Relaxed structures from a DFT study of Ir on Ga's site in ZnInGaO4 (R3m)

They can include metastable forms and reference structures, such as a clean host or a free molecule. Learned potentials proposed many of the starting structures, and made any amorphous part.

A periodic cell (Ga24In25IrO100Zn25, atomic moments summing to 1.8 μB), relaxed in r2SCAN:
175
Lattice="-8.2766 -4.7785 8.5883 0 9.557 8.5883 -8.2766 4.7785 -8.5883" pbc="T T T"
Ga -9.931 3.826 -6.063
Ga -6.625 3.825 -6.063
O -8.277 4.779 -6.083
Ga -8.279 6.688 -6.063
O -9.932 3.827 -4.112
O -6.628 3.826 -4.112
O -8.281 6.688 -4.113
In -13.243 1.91 -3.043
In -9.934 1.911 -3.045
In -6.623 1.915 -3.04
In -3.313 1.913 -3.036
In -11.587 4.78 -3.037
In -8.28 4.78 -3.028
In -4.968 4.779 -3.045
In -9.932 7.645 -3.036
In -6.623 7.65 -3.049
In -8.275 10.515 -3.041
O -11.591 2.865 -1.987
O -8.281 2.859 -1.984
O -4.967 2.872 -1.978
O -9.937 5.737 -1.975
O -6.615 5.744 -1.992
O -8.274 8.606 -1.985
Zn -8.285 2.818 -0.018
Zn -11.6 2.862 -0.022
Zn -4.964 2.869 -0.012
Zn -9.95 5.745 0.001
Zn -6.588 5.766 -0.032
Zn -8.276 8.613 -0.019
O -8.25 4.766 0.444
O -9.961 1.895 0.548
O -11.604 4.766 0.546
O -9.929 7.667 0.547
O -13.254 1.907 0.553
O -6.609 1.903 0.556
O -3.308 1.912 0.555
O -4.961 4.781 0.559
O -6.619 7.669 0.552
O -8.277 10.524 0.553
Ga -11.597 -0.966 2.524
Ga -8.277 -0.96 2.525
Ga -4.96 -0.962 2.525
O -13.246 -0.002 2.508
O -9.944 -0.028 2.507
O -6.615 -0.02 2.508
O -3.31 0 2.506
Ga -13.254 1.908 2.523
Ga -9.983 1.867 2.529
Ga -6.6 1.884 2.527
Ga -3.306 1.909 2.526
O -8.306 2.72 2.495
O -14.903 2.868 2.508
O -11.603 2.862 2.505
O -4.96 2.864 2.504
O -1.654 2.867 2.506
Ir -8.216 4.746 2.497
Ga -14.903 4.778 2.523
Ga -11.615 4.772 2.523
Ga -4.931 4.774 2.529
Ga -1.647 4.777 2.526
O -13.257 5.736 2.505
O -3.29 5.738 2.506
O -10.017 5.782 2.468
O -6.506 5.833 2.546
Ga -13.243 7.646 2.524
Ga -3.307 7.648 2.526
Ga -9.94 7.672 2.522
Ga -6.609 7.711 2.531
O -11.596 8.614 2.506
O -8.28 8.617 2.502
O -4.948 8.626 2.505
Ga -11.589 10.519 2.523
Ga -8.279 10.524 2.525
Ga -4.963 10.526 2.525
O -9.934 11.473 2.507
O -6.621 11.472 2.507
O -11.594 -0.958 4.476
O -8.28 -0.955 4.475
O -4.963 -0.957 4.475
O -13.246 1.912 4.472
O -9.952 1.901 4.484
O -6.615 1.907 4.477
O -3.31 1.911 4.476
O -14.899 4.781 4.473
O -11.59 4.774 4.475
O -8.258 4.765 4.539
O -4.949 4.769 4.481
O -1.65 4.777 4.476
O -13.243 7.646 4.473
O -9.929 7.65 4.473
O -3.313 7.648 4.475
O -6.622 7.679 4.488
O -11.588 10.514 4.473
O -8.278 10.517 4.474
O -4.967 10.523 4.478
In -8.278 -2.868 5.546
In -6.619 -0.004 5.545
In -13.243 5.734 5.545
In -3.304 5.735 5.549
In -14.899 8.603 5.546
In -11.586 8.602 5.543
In -1.656 8.603 5.546
In -9.938 -0.005 5.552
In -8.276 2.849 5.567
In -11.592 2.866 5.554
In -4.964 2.866 5.555
In -9.937 5.738 5.553
In -6.604 5.744 5.552
In -8.279 8.607 5.557
In -4.963 8.612 5.555
O -9.932 -1.914 6.608
O -6.623 -1.914 6.605
O -8.277 0.945 6.612
O -11.593 0.952 6.614
O -4.969 0.952 6.609
O -13.245 3.827 6.607
O -9.937 3.821 6.614
O -6.611 3.819 6.618
O -3.306 3.825 6.611
O -14.897 6.693 6.605
O -11.59 6.692 6.605
O -8.276 6.693 6.611
O -4.959 6.694 6.609
O -1.652 6.694 6.607
O -13.244 9.556 6.604
O -9.937 9.557 6.608
O -6.62 9.566 6.616
O -3.308 9.56 6.609
Zn -9.931 -1.912 8.576
Zn -6.626 -1.912 8.573
Zn -11.58 0.958 8.579
Zn -8.277 0.956 8.579
Zn -4.973 0.956 8.575
Zn -13.235 3.835 8.574
Zn -9.932 3.825 8.579
Zn -6.62 3.824 8.58
Zn -3.313 3.829 8.576
Zn -14.899 6.695 8.572
Zn -11.587 6.69 8.573
Zn -8.277 6.689 8.577
Zn -4.967 6.689 8.577
Zn -1.657 6.695 8.574
Zn -9.94 9.543 8.575
Zn -6.617 9.55 8.58
Zn -13.247 9.556 8.571
Zn -3.31 9.559 8.577
O -8.278 -2.868 9.142
O -9.928 -0.003 9.142
O -6.626 -0.003 9.141
O -11.588 2.87 9.144
O -8.277 2.868 9.143
O -4.965 2.867 9.144
O -13.245 5.746 9.141
O -9.933 5.736 9.143
O -6.622 5.736 9.144
O -3.31 5.741 9.141
O -14.901 8.604 9.142
O -11.599 8.597 9.141
O -8.278 8.602 9.144
O -4.96 8.598 9.142
O -1.655 8.604 9.142
O -8.275 0.958 11.094
Ga -8.276 2.868 11.112
O -9.929 3.824 11.093
O -6.621 3.823 11.094
Ga -9.931 5.734 11.113
Ga -6.621 5.734 11.112
O -11.584 6.688 11.094
O -8.276 6.687 11.094
O -4.967 6.688 11.095
O -8.277 2.869 13.062
O -9.934 5.736 13.063
O -6.623 5.735 13.061
O -8.277 4.779 15.194
Zn -8.278 4.78 17.162

A periodic cell (Ga8In9IrO36Zn9, charge -1, atomic moments summing to 0.9 μB), relaxed in r2SCAN:
63
Lattice="-4.966 -8.6013 0 4.966 -8.6013 0 -1.6553 -4.7785 8.5883" pbc="T T T"
Zn 1.634 -14.301 0.016
Zn -1.653 -8.564 0.023
Zn 0.078 -11.485 0.082
O 1.826 -12.383 0.428
O -0.048 -15.231 0.517
O -1.64 -12.403 0.538
O 0.008 -9.537 0.548
O 3.302 -9.39 0.514
O 1.607 -6.649 0.545
O 0.062 -3.812 0.527
O -3.315 -9.523 0.56
O -1.669 -6.645 0.559
O 3.582 -11.167 2.365
O 0.021 -17.132 2.506
Ga -0.099 -15.262 2.538
O 1.515 -14.449 2.536
O -1.72 -14.311 2.492
Ga -1.661 -12.401 2.521
Ir 2.038 -12.44 2.505
O -0.056 -11.463 2.524
O -3.294 -11.428 2.511
Ga -0.003 -9.563 2.519
Ga -3.302 -9.513 2.528
Ga 3.314 -9.381 2.534
O -1.649 -8.552 2.489
O 1.63 -8.545 2.519
Ga 1.612 -6.658 2.53
Ga -1.701 -6.596 2.526
O 0.005 -5.71 2.539
Ga 0.024 -3.805 2.518
O -1.653 -18.085 4.503
O -3.306 -15.262 4.505
O -0.066 -15.269 4.526
O -4.953 -12.377 4.479
O -1.675 -12.425 4.489
O -3.316 -9.511 4.478
O 0.003 -9.512 4.47
O -1.654 -6.662 4.472
O 1.782 -12.396 4.56
In 1.66 -14.306 5.527
In -3.301 -11.433 5.535
In 0.018 -11.445 5.454
In -1.648 -8.565 5.537
In -0.002 -5.695 5.529
In 0.004 -17.153 5.591
In -1.671 -14.308 5.607
In 3.344 -11.415 5.603
In 1.658 -8.562 5.574
O -3.325 -13.334 6.635
O 0.007 -13.32 6.584
O -4.944 -10.472 6.621
O -1.643 -10.484 6.577
O 1.631 -10.478 6.599
O -3.279 -7.587 6.606
O -0.003 -7.603 6.608
O -1.622 -4.759 6.617
O -1.66 -16.221 6.674
Zn -0.029 -13.317 8.545
Zn -1.687 -10.472 8.543
Zn -1.63 -21.91 8.571
Zn -4.932 -16.208 8.578
Zn 1.6 -10.482 8.563
Zn -3.184 -7.493 8.583

A periodic cell (Ga8In9IrO36Zn9, charge +4, net moment 2 μB), relaxed in HSE06:
63
Lattice="-4.966 -8.6013 0 4.966 -8.6013 0 -1.6553 -4.7785 8.5883" pbc="T T T"
Zn -4.95 -8.613 0.01
Zn -0.014 -5.729 0.001
O 1.652 -6.691 0.536
O 0.038 -15.265 0.619
O -1.62 -12.402 0.614
O 1.655 -12.425 0.605
O -3.304 -9.564 0.568
O -0.004 -9.602 0.614
O 3.304 -9.607 0.619
O -1.692 -6.677 0.639
O -0.032 -3.802 0.639
O 0.003 -17.206 2.506
Ga -0.11 -15.348 2.533
O -1.689 -14.353 2.502
O 1.66 -14.197 2.513
Ga -1.754 -12.489 2.54
Ir 1.654 -12.425 2.525
O -3.304 -11.47 2.527
O 0.117 -11.54 2.501
O 3.192 -11.546 2.514
Ga -3.304 -9.563 2.519
Ga 0.005 -9.442 2.539
Ga 3.303 -9.437 2.532
O -1.652 -8.609 2.528
O 1.653 -8.567 2.503
Ga 1.655 -6.692 2.519
O 0.036 -5.757 2.506
Ga -1.537 -6.754 2.554
Ga 0.113 -3.895 2.554
O -1.663 -18.225 4.42
O 0.051 -15.255 4.421
O -5.02 -12.409 4.445
O -1.591 -12.398 4.438
O 1.649 -12.422 4.421
O 0.008 -9.629 4.437
O -1.698 -6.652 4.444
O -3.315 -15.291 4.477
O -3.309 -9.561 4.457
In 0.006 -17.208 5.478
In -1.657 -14.329 5.512
In -3.305 -11.462 5.512
In -1.66 -8.612 5.511
In 1.648 -8.607 5.512
In 1.654 -14.376 5.632
In 3.344 -11.45 5.631
In 0.002 -5.737 5.558
In -0.045 -11.444 5.679
O -1.633 -16.261 6.535
O -3.304 -13.353 6.578
O 0.007 -13.388 6.594
O -4.95 -10.489 6.584
O -1.695 -10.491 6.619
O 1.665 -10.517 6.594
O -3.323 -7.674 6.583
O -0.021 -7.667 6.578
O -1.68 -4.766 6.608
Zn -1.745 -16.197 8.453
Zn -4.951 -10.608 8.493
Zn -3.222 -7.615 8.493
Zn -3.322 -13.383 8.557
Zn -0.009 -13.384 8.582
Zn 1.652 -10.507 8.583
Zn -0.006 -7.638 8.558

A periodic cell (Ga8In9IrO36Zn9, charge +3, net moment 3 μB), relaxed in HSE06:
63
Lattice="-4.966 -8.6013 0 4.966 -8.6013 0 -1.6553 -4.7785 8.5883" pbc="T T T"
Zn -4.957 -8.61 0.015
Zn 0.018 -5.747 0.003
O 1.683 -6.707 0.543
O 0.06 -15.265 0.61
O -1.649 -12.41 0.588
O 1.577 -12.386 0.612
O -3.306 -9.562 0.564
O -0.01 -9.571 0.587
O 3.314 -9.627 0.61
O -1.66 -6.676 0.601
O -0.018 -3.828 0.602
O -0.005 -17.203 2.508
Ga -0.04 -15.319 2.529
O -1.651 -14.344 2.501
O 1.779 -14.215 2.512
Ga -1.762 -12.469 2.534
Ir 1.558 -12.374 2.526
O 3.257 -11.64 2.511
O -3.334 -11.47 2.525
O -0.034 -11.445 2.511
Ga -3.313 -9.558 2.519
Ga 3.31 -9.511 2.528
Ga -0.015 -9.443 2.533
O -1.667 -8.583 2.525
O 1.663 -8.6 2.502
Ga 1.689 -6.71 2.519
O 0.059 -5.77 2.509
Ga -1.55 -6.716 2.55
Ga 0.071 -3.905 2.551
O -1.656 -18.241 4.425
O 0.069 -15.255 4.426
O 1.583 -12.387 4.419
O -3.293 -15.303 4.469
O -5.005 -12.427 4.474
O -1.622 -12.407 4.453
O -3.306 -9.562 4.458
O 0.001 -9.596 4.454
O -1.672 -6.659 4.475
In 0.009 -17.21 5.473
In -1.652 -14.328 5.506
In -3.308 -11.464 5.521
In -1.658 -8.609 5.521
In 1.649 -8.611 5.507
In 1.662 -14.378 5.625
In 3.348 -11.456 5.625
In 0.013 -5.744 5.557
In -0.059 -11.435 5.662
O -1.633 -16.261 6.531
O -3.303 -13.366 6.584
O 0.014 -13.386 6.592
O -4.949 -10.482 6.594
O -1.693 -10.492 6.622
O 1.667 -10.523 6.593
O -3.33 -7.679 6.594
O -0.009 -7.661 6.585
O -1.687 -4.762 6.612
Zn -1.779 -16.177 8.456
Zn -4.929 -10.581 8.513
Zn -3.238 -7.649 8.513
Zn -3.295 -19.11 8.585
Zn -3.325 -13.369 8.559
Zn 0.002 -13.397 8.584
Zn -0.019 -7.643 8.56

A periodic cell (Ga8In9IrO36Zn9, charge +2, net moment 4 μB), relaxed in HSE06:
63
Lattice="-4.966 -8.6013 0 4.966 -8.6013 0 -1.6553 -4.7785 8.5883" pbc="T T T"
O 0.005 -15.284 0.569
O -1.649 -12.428 0.565
O 1.659 -12.427 0.617
O -3.311 -9.56 0.559
O 0.004 -9.565 0.566
O 3.304 -9.57 0.569
O -1.661 -6.689 0.586
O 1.652 -6.691 0.551
O -0.006 -3.823 0.586
O 0 -17.204 2.51
Ga -0.048 -15.322 2.53
O 1.655 -14.38 2.512
O -1.664 -14.344 2.508
Ga -1.702 -12.455 2.53
Ir 1.659 -12.427 2.519
O -3.306 -11.473 2.519
O -0.035 -11.451 2.495
O 3.349 -11.449 2.513
Ga -3.308 -9.561 2.521
Ga 0.001 -9.505 2.53
Ga 3.312 -9.503 2.529
O -1.651 -8.606 2.519
O 1.657 -8.592 2.507
Ga -1.604 -6.724 2.542
Ga 1.656 -6.692 2.525
O 0.013 -5.744 2.52
Ga 0.054 -3.853 2.543
O 1.655 -12.425 4.405
O -1.662 -18.185 4.467
O -3.309 -15.295 4.478
O 0.018 -15.276 4.467
O -4.988 -12.418 4.479
O -1.626 -12.416 4.469
O -3.31 -9.56 4.466
O 0.006 -9.59 4.468
O -1.674 -6.676 4.479
In 0.002 -17.206 5.503
In -1.658 -14.332 5.526
In -3.306 -11.467 5.525
In -1.656 -8.61 5.524
In 1.649 -8.604 5.526
In 0.003 -5.738 5.546
In 1.653 -14.384 5.603
In -0.049 -11.442 5.621
In 3.35 -11.444 5.604
O -1.644 -16.255 6.576
O -3.31 -13.369 6.59
O 0.021 -13.371 6.582
O -4.948 -10.489 6.605
O -1.687 -10.496 6.614
O 1.657 -10.537 6.582
O -3.323 -7.675 6.604
O -0.01 -7.654 6.59
O -1.684 -4.763 6.589
Zn -1.752 -16.194 8.507
Zn -4.957 -10.614 8.531
Zn -3.22 -7.607 8.53
Zn -3.316 -13.381 8.565
Zn -0.002 -13.373 8.572
Zn -1.66 -10.513 8.585
Zn 1.646 -10.519 8.572
Zn -0.004 -7.645 8.565
Zn -1.652 -4.783 8.58

A periodic cell (Ga8In9IrO36Zn9, charge +1, net moment 3 μB), relaxed in HSE06:
63
Lattice="-4.966 -8.6013 0 4.966 -8.6013 0 -1.6553 -4.7785 8.5883" pbc="T T T"
O 1.68 -12.425 0.55
O -0.014 -15.291 0.553
O -1.667 -12.434 0.553
O -3.316 -9.565 0.562
O -0.001 -9.553 0.559
O 3.301 -9.566 0.57
O -1.657 -6.696 0.573
O 1.641 -6.694 0.554
O -0.009 -3.822 0.58
O 0.006 -17.195 2.509
Ga -0.039 -15.306 2.527
O 1.628 -14.394 2.497
O -1.672 -14.346 2.505
Ga -1.677 -12.449 2.526
Ir 1.76 -12.39 2.524
O -3.296 -11.473 2.523
O -0.047 -11.464 2.47
O 3.4 -11.408 2.533
Ga -3.308 -9.561 2.523
Ga -0.005 -9.541 2.522
Ga 3.316 -9.48 2.534
O -1.656 -8.61 2.521
O 1.65 -8.595 2.512
Ga -1.639 -6.714 2.528
Ga 1.646 -6.694 2.526
O 0.003 -5.743 2.518
Ga 0.069 -3.854 2.538
O -1.662 -18.171 4.477
O -3.313 -15.296 4.481
O -0.008 -15.29 4.476
O -4.981 -12.423 4.48
O -1.644 -12.431 4.476
O 1.665 -12.429 4.479
O -3.32 -9.563 4.47
O 0.006 -9.579 4.466
O -1.665 -6.684 4.469
In -0.005 -17.204 5.529
In -1.661 -14.338 5.545
In -3.308 -11.47 5.534
In -1.656 -8.61 5.513
In 1.649 -8.604 5.541
In -0.003 -5.739 5.543
In 1.652 -14.362 5.557
In -0.026 -11.458 5.574
In 3.333 -11.456 5.606
O -1.655 -16.254 6.6
O -3.317 -13.375 6.595
O 0.013 -13.376 6.588
O -4.956 -10.501 6.608
O -1.672 -10.502 6.601
O 1.65 -10.524 6.592
O -3.313 -7.659 6.584
O -0.016 -7.653 6.589
O -1.668 -4.78 6.599
Zn -3.248 -7.614 8.518
Zn -1.697 -16.229 8.565
Zn -3.318 -13.385 8.569
Zn -0.006 -13.377 8.567
Zn -4.966 -10.563 8.567
Zn -1.666 -10.514 8.573
Zn 1.636 -10.519 8.573
Zn -0.003 -7.649 8.562
Zn -1.655 -4.782 8.579

A periodic cell (Ga8In9IrO36Zn9, net moment 2 μB), relaxed in HSE06:
63
Lattice="-4.966 -8.6013 0 4.966 -8.6013 0 -1.6553 -4.7785 8.5883" pbc="T T T"
Zn -0.005 -11.468 0.004
Zn -1.635 -2.851 0.007
O -0.035 -15.302 0.546
O 1.671 -12.446 0.495
O -0.001 -9.543 0.548
O 3.299 -9.524 0.542
O -1.67 -12.433 0.553
O -3.307 -9.558 0.568
O -1.635 -6.708 0.553
O 1.644 -6.683 0.561
O 0.02 -3.834 0.556
O 1.637 -14.481 2.448
O 3.413 -11.381 2.444
O 0.001 -17.206 2.515
Ga -0.038 -15.319 2.526
O -1.664 -14.341 2.517
Ir 1.706 -12.468 2.538
Ga -1.673 -12.43 2.521
O -3.304 -11.466 2.527
O -0.073 -11.422 2.463
Ga -3.309 -9.559 2.529
Ga -0.002 -9.538 2.521
Ga 3.313 -9.513 2.524
O -1.651 -8.611 2.528
O 1.654 -8.591 2.514
Ga -1.635 -6.718 2.523
Ga 1.647 -6.685 2.523
O -0.002 -5.735 2.521
Ga 0.027 -3.826 2.522
O -1.66 -18.156 4.487
O -3.312 -15.292 4.475
O -0.005 -15.292 4.488
O -4.977 -12.423 4.472
O -1.647 -12.429 4.474
O -3.317 -9.553 4.478
O 0.01 -9.561 4.478
O -1.66 -6.687 4.478
O 1.675 -12.441 4.55
In -1.659 -14.336 5.543
In -3.309 -11.469 5.527
In -1.654 -8.605 5.534
In 1.653 -8.6 5.546
In -0.003 -5.734 5.529
In -0.004 -17.203 5.555
In 1.655 -14.354 5.589
In -0.011 -11.463 5.56
In 3.323 -11.462 5.581
O -1.663 -16.244 6.605
O -3.32 -13.375 6.585
O -0.012 -13.376 6.6
O -4.957 -10.519 6.603
O -1.663 -10.509 6.592
O 1.648 -10.509 6.601
O -3.306 -7.653 6.608
O -0.007 -7.641 6.59
O -1.642 -4.786 6.607
Zn -3.311 -13.387 8.556
Zn -0.012 -13.367 8.57
Zn -4.969 -10.553 8.585
Zn -1.663 -10.511 8.566
Zn 1.64 -10.511 8.571
Zn 0.001 -7.642 8.562
Zn -1.654 -4.783 8.576

A periodic cell (Ga8In9IrO36Zn9, charge -1, net moment 1 μB), relaxed in HSE06:
63
Lattice="-4.966 -8.6013 0 4.966 -8.6013 0 -1.6553 -4.7785 8.5883" pbc="T T T"
Zn -3.311 -11.468 0.011
Zn -1.659 -8.604 0.014
Zn 0.065 -11.508 0.176
O -0.067 -15.297 0.508
O -1.678 -12.461 0.518
O 1.83 -12.536 0.507
O 0.018 -9.523 0.519
O 3.277 -9.51 0.512
O -1.647 -6.688 0.546
O 1.629 -6.678 0.528
O 0 -3.834 0.546
O -3.327 -9.552 0.568
O -0.028 -17.184 2.504
Ga -0.131 -15.315 2.543
O 1.492 -14.54 2.511
O -1.712 -14.326 2.507
Ir 2.131 -12.675 2.494
Ga -1.697 -12.397 2.508
O -3.362 -11.471 2.505
O -0.183 -11.364 2.457
O 3.427 -11.217 2.525
Ga -3.323 -9.551 2.531
Ga -0.047 -9.536 2.508
Ga 3.267 -9.424 2.544
O -1.682 -8.553 2.505
O 1.618 -8.558 2.507
Ga 1.641 -6.683 2.534
Ga -1.678 -6.597 2.521
O 0.05 -5.766 2.539
Ga -0.079 -3.855 2.521
O -1.672 -18.101 4.533
O -3.289 -15.306 4.53
O -0.061 -15.312 4.533
O -1.67 -12.461 4.478
O 1.81 -12.523 4.474
O -4.961 -12.431 4.484
O -3.33 -9.55 4.475
O 0.022 -9.529 4.476
O -1.65 -6.694 4.482
In 0.02 -11.483 5.395
In -3.298 -11.476 5.518
In -1.645 -8.612 5.513
In 0.005 -5.739 5.537
In -0.015 -17.199 5.595
In 1.666 -14.369 5.557
In -1.662 -14.35 5.62
In 3.341 -11.468 5.56
In 1.662 -8.592 5.62
O 0.027 -13.341 6.55
O 1.633 -10.56 6.549
O -3.322 -13.369 6.618
O -4.953 -10.531 6.592
O -1.642 -10.522 6.553
O -3.291 -7.654 6.591
O -0.018 -7.645 6.616
O -1.629 -4.797 6.611
O -1.64 -16.258 6.722
Zn -0.016 -13.338 8.528
Zn -1.671 -10.507 8.532
Zn 1.608 -10.525 8.528
Zn 3.297 -13.378 8.57
Zn -4.991 -10.614 8.559
Zn -3.242 -7.586 8.554

A periodic cell (Ga8In9IrO36Zn9, charge -2), relaxed in HSE06:
63
Lattice="-4.966 -8.6013 0 4.966 -8.6013 0 -1.6553 -4.7785 8.5883" pbc="T T T"
Zn -3.314 -11.469 0.015
Zn -1.66 -8.602 0.016
Zn -3.343 -5.816 0.004
Zn -1.599 -2.795 0.009
Zn 0.091 -11.523 0.171
O 1.811 -12.515 0.426
O -0.089 -15.298 0.479
O -1.668 -12.452 0.517
O 0.015 -9.535 0.515
O 3.27 -9.468 0.476
O -1.635 -6.693 0.51
O 1.636 -6.682 0.508
O 0.014 -3.846 0.508
O -3.329 -9.55 0.553
O -0.031 -17.186 2.492
Ga -0.133 -15.324 2.53
O 1.487 -14.623 2.483
O -1.707 -14.328 2.501
Ir 2.149 -12.71 2.478
Ga -1.703 -12.394 2.501
O -3.372 -11.472 2.488
O -0.166 -11.374 2.484
O 3.473 -11.18 2.451
Ga -3.33 -9.548 2.522
Ga -0.051 -9.533 2.501
Ga 3.271 -9.427 2.53
O 1.621 -8.563 2.504
O -1.684 -8.549 2.486
Ga 1.656 -6.692 2.52
Ga -1.681 -6.537 2.504
O 0.085 -5.785 2.524
Ga -0.148 -3.88 2.502
O -1.667 -18.087 4.531
O -3.282 -15.31 4.522
O -0.077 -15.325 4.534
O -1.682 -12.459 4.467
O 1.796 -12.507 4.498
O -4.948 -12.437 4.476
O -3.33 -9.547 4.472
O 0.014 -9.521 4.468
O -1.632 -6.706 4.477
In 0.033 -11.49 5.366
In 1.669 -14.365 5.519
In -3.307 -11.476 5.517
In 3.338 -11.472 5.526
In -1.649 -8.604 5.521
In 0.004 -5.74 5.524
In -0.01 -17.199 5.625
In -1.664 -14.349 5.614
In 1.661 -8.593 5.612
O 0.013 -13.344 6.536
O -1.635 -10.527 6.532
O 1.629 -10.545 6.54
O -3.32 -13.375 6.614
O -4.963 -10.542 6.588
O -3.285 -7.635 6.59
O -0.008 -7.644 6.615
O -1.618 -4.802 6.595
O -1.655 -16.252 6.716
Zn 3.298 -13.373 8.547
Zn -0.026 -13.337 8.506
Zn -1.669 -10.508 8.519
Zn 1.605 -10.515 8.51

A periodic cell (Ga8In9IrO36Zn9, charge +4, net moment 2 μB), relaxed in DD-RSH-CAM:
63
Lattice="-4.966 -8.6013 0 4.966 -8.6013 0 -1.6553 -4.7785 8.5883" pbc="T T T"
Zn -4.95 -8.613 0.014
Zn -0.013 -5.729 0.007
O 1.653 -6.691 0.545
O 0.035 -15.268 0.63
O -1.623 -12.404 0.625
O 1.655 -12.425 0.624
O -3.306 -9.563 0.582
O -0.003 -9.599 0.626
O 3.306 -9.603 0.63
O -1.689 -6.678 0.651
O -0.029 -3.804 0.651
O 0 -17.204 2.511
Ga -0.116 -15.35 2.536
O -1.691 -14.355 2.504
O 1.659 -14.18 2.511
Ga -1.758 -12.494 2.541
Ir 1.653 -12.424 2.519
O 3.177 -11.554 2.512
O -3.304 -11.473 2.53
O 0.131 -11.548 2.501
Ga -3.305 -9.562 2.526
Ga 0.007 -9.436 2.54
Ga 3.301 -9.431 2.536
O -1.649 -8.608 2.532
O 1.653 -8.563 2.505
Ga 1.655 -6.692 2.52
O 0.039 -5.759 2.508
Ga -1.532 -6.755 2.556
Ga 0.116 -3.899 2.556
O -1.662 -18.221 4.419
O 0.049 -15.257 4.42
O -5.019 -12.41 4.441
O -1.594 -12.401 4.435
O 1.651 -12.423 4.39
O 0.009 -9.625 4.434
O -1.696 -6.653 4.441
O -3.314 -15.292 4.473
O -3.31 -9.56 4.458
In 0.007 -17.208 5.479
In -1.659 -14.33 5.507
In -3.306 -11.462 5.508
In -1.66 -8.612 5.507
In 1.647 -8.604 5.507
In 1.654 -14.385 5.628
In 3.352 -11.445 5.627
In 0.004 -5.738 5.55
In -0.053 -11.44 5.673
O -1.635 -16.26 6.529
O -3.306 -13.352 6.568
O 0.013 -13.384 6.575
O -4.949 -10.492 6.58
O -1.695 -10.491 6.609
O 1.664 -10.524 6.576
O -3.32 -7.673 6.579
O -0.023 -7.666 6.568
O -1.683 -4.763 6.591
Zn -1.753 -16.192 8.457
Zn -4.951 -10.616 8.499
Zn -3.215 -7.611 8.498
Zn -3.323 -13.384 8.565
Zn -0.007 -13.383 8.584
Zn 1.652 -10.509 8.585
Zn -0.005 -7.637 8.565

A periodic cell (Ga8In9IrO36Zn9, charge +3, net moment 3 μB), relaxed in DD-RSH-CAM:
63
Lattice="-4.966 -8.6013 0 4.966 -8.6013 0 -1.6553 -4.7785 8.5883" pbc="T T T"
Zn -4.956 -8.61 0.019
Zn 0.016 -5.746 -0.001
O 0.054 -15.266 0.624
O -1.652 -12.413 0.599
O 1.576 -12.386 0.629
O -3.308 -9.561 0.58
O -0.009 -9.567 0.598
O 3.312 -9.621 0.625
O -1.656 -6.68 0.611
O 1.681 -6.705 0.552
O -0.013 -3.83 0.613
O -0.004 -17.203 2.513
Ga -0.053 -15.324 2.534
O -1.658 -14.343 2.507
O 1.782 -14.206 2.509
Ga -1.756 -12.466 2.536
Ir 1.57 -12.382 2.524
O 3.251 -11.648 2.509
O -3.332 -11.475 2.528
O -0.021 -11.452 2.511
Ga -3.31 -9.559 2.527
Ga -0.015 -9.45 2.536
Ga 3.308 -9.497 2.534
O -1.662 -8.583 2.528
O 1.659 -8.595 2.507
Ga 1.685 -6.707 2.522
O 0.06 -5.771 2.51
Ga -1.55 -6.714 2.55
Ga 0.07 -3.905 2.551
O -1.653 -18.235 4.425
O 0.065 -15.259 4.425
O 1.579 -12.386 4.392
O -3.294 -15.302 4.47
O -5.001 -12.428 4.47
O -1.627 -12.411 4.454
O -3.308 -9.561 4.463
O 0.002 -9.59 4.456
O -1.669 -6.662 4.471
In 0.008 -17.209 5.481
In -1.651 -14.329 5.506
In -3.311 -11.468 5.517
In -1.657 -8.603 5.517
In 1.65 -8.609 5.506
In 1.663 -14.376 5.613
In 3.347 -11.458 5.612
In -0.051 -11.44 5.647
In 0.011 -5.742 5.551
O -1.635 -16.26 6.527
O -3.305 -13.368 6.573
O 0.018 -13.386 6.575
O -4.954 -10.489 6.587
O -1.687 -10.495 6.602
O 1.668 -10.527 6.576
O -3.326 -7.671 6.588
O -0.008 -7.658 6.575
O -1.69 -4.76 6.597
Zn -1.783 -16.174 8.462
Zn -4.93 -10.592 8.519
Zn -3.229 -7.642 8.52
Zn -3.299 -19.11 8.583
Zn -3.325 -13.372 8.564
Zn 0 -13.393 8.582
Zn -0.016 -7.641 8.566

A periodic cell (Ga8In9IrO36Zn9, charge +2, net moment 4 μB), relaxed in DD-RSH-CAM:
63
Lattice="-4.966 -8.6013 0 4.966 -8.6013 0 -1.6553 -4.7785 8.5883" pbc="T T T"
Zn -0.004 -5.735 0.003
O 0.004 -15.286 0.58
O -1.65 -12.428 0.575
O 1.66 -12.428 0.635
O -3.312 -9.559 0.571
O 0.003 -9.563 0.576
O 3.306 -9.568 0.58
O -1.66 -6.691 0.597
O 1.652 -6.691 0.561
O -0.004 -3.823 0.597
O 0 -17.204 2.511
Ga -0.049 -15.323 2.533
O 1.655 -14.377 2.511
O -1.665 -14.345 2.509
Ga -1.704 -12.455 2.533
Ir 1.658 -12.427 2.518
O -3.306 -11.473 2.52
O -0.033 -11.452 2.495
O 3.346 -11.45 2.513
Ga -3.308 -9.561 2.525
Ga 0 -9.503 2.532
Ga 3.312 -9.501 2.533
O -1.651 -8.606 2.52
O 1.657 -8.592 2.509
Ga -1.603 -6.725 2.545
Ga 1.656 -6.692 2.528
O 0.013 -5.744 2.521
Ga 0.055 -3.854 2.545
O 1.655 -12.425 4.386
O -1.659 -18.183 4.467
O -3.308 -15.295 4.476
O 0.017 -15.279 4.467
O -4.987 -12.417 4.478
O -1.628 -12.416 4.468
O -3.311 -9.56 4.467
O 0.005 -9.588 4.467
O -1.674 -6.679 4.477
In 0.002 -17.206 5.501
In -1.658 -14.331 5.518
In -3.305 -11.467 5.521
In -1.655 -8.61 5.52
In 1.649 -8.604 5.518
In 0.003 -5.738 5.537
In 1.653 -14.39 5.598
In -0.055 -11.438 5.616
In 3.356 -11.441 5.599
O -1.646 -16.254 6.568
O -3.31 -13.37 6.579
O 0.024 -13.368 6.567
O -4.948 -10.491 6.599
O -1.687 -10.496 6.605
O 1.656 -10.542 6.567
O -3.321 -7.675 6.598
O -0.01 -7.653 6.578
O -1.687 -4.761 6.574
Zn -1.757 -16.191 8.51
Zn -4.957 -10.62 8.536
Zn -3.214 -7.604 8.535
Zn -3.316 -13.382 8.569
Zn -0.001 -13.373 8.575
Zn 1.646 -10.519 8.575
Zn -0.003 -7.644 8.569
Zn -1.652 -4.783 8.582
